LiThNS (R-3m)

LiThNS was built from LiThNSe (R-3m) by replacing Se by S.

r2SCAN: meta-GGA DFT, gave the structure
HSE06: hybrid DFT, at the r2SCAN geometry
PBEsol: plane-wave DFT, relaxed for itself
HSEsol+SOC: hybrid DFT, at the r2SCAN geometry

Computing times, on virtual CPUs of a shared AMD EPYC server
Method | k-points | One run
r2SCAN | 7×7×7 | 52 s on 1 CPU
PBEsol | 7×7×7 | 27 s on 1 CPU
HSE06 | 4×4×4 | 62 s on 1 CPU
HSEsol+SOC | 4×4×4 | 4.4 min on 2 CPUs
One run is the wall time to compute the 8-atom cell from scratch, at fixed geometry with those k-points, plus any analysis of its bands, orbitals and charges, which differs between methods.

The formation energy's elemental references include the S8 molecule. HSEsol is HSE06's screened hybrid on PBEsol in place of PBE.

Property | Method and value
Band gap (eV) | r2SCAN gives 2.14, HSE06 gives 2.85, PBEsol gives 1.71, HSEsol+SOC gives 2.69
Formation energy (eV/atom) | r2SCAN gives −2.004, PBEsol gives −1.814
Volume per atom (Å³) | r2SCAN gives 17.91, PBEsol gives 17.38
Mean static permittivity | r2SCAN gives 16.2, PBEsol gives 16.4
Bulk modulus (GPa) | PBEsol gives 92
Harmonic-mean electron mass (m_e) | r2SCAN gives 0.719, PBEsol gives 0.676
Harmonic-mean hole mass (m_e) | r2SCAN gives 1.02, PBEsol gives 1.03
Long-wavelength refractive index | r2SCAN gives 2.40, PBEsol gives 2.54
Shear modulus (GPa) | PBEsol gives 50
Debye temperature from elasticity (K) | PBEsol gives 348

In r2SCAN the gap is indirect; the valence edge is mainly N p.

At 0 K, r2SCAN finds no imaginary vibration at the zone centre.

The crystal is trigonal (R-3m). Its primitive cell in POSCAR format:
LiThNS
1.0
2.0113 -3.4837 0
4.0226 0 0
0 2.3224 10.2225
Li N S Th
2 2 2 2
Direct
0.6111 0.1944 0.4167
0.3889 0.8056 0.5833
0.3927 0.3037 0.089
0.6073 0.6963 0.911
0.7727 0.1136 0.6591
0.2273 0.8864 0.3409
0.2377 0.3811 0.8566
0.7623 0.6189 0.1434

Th has 4 N at 2.38 to 2.39 Å.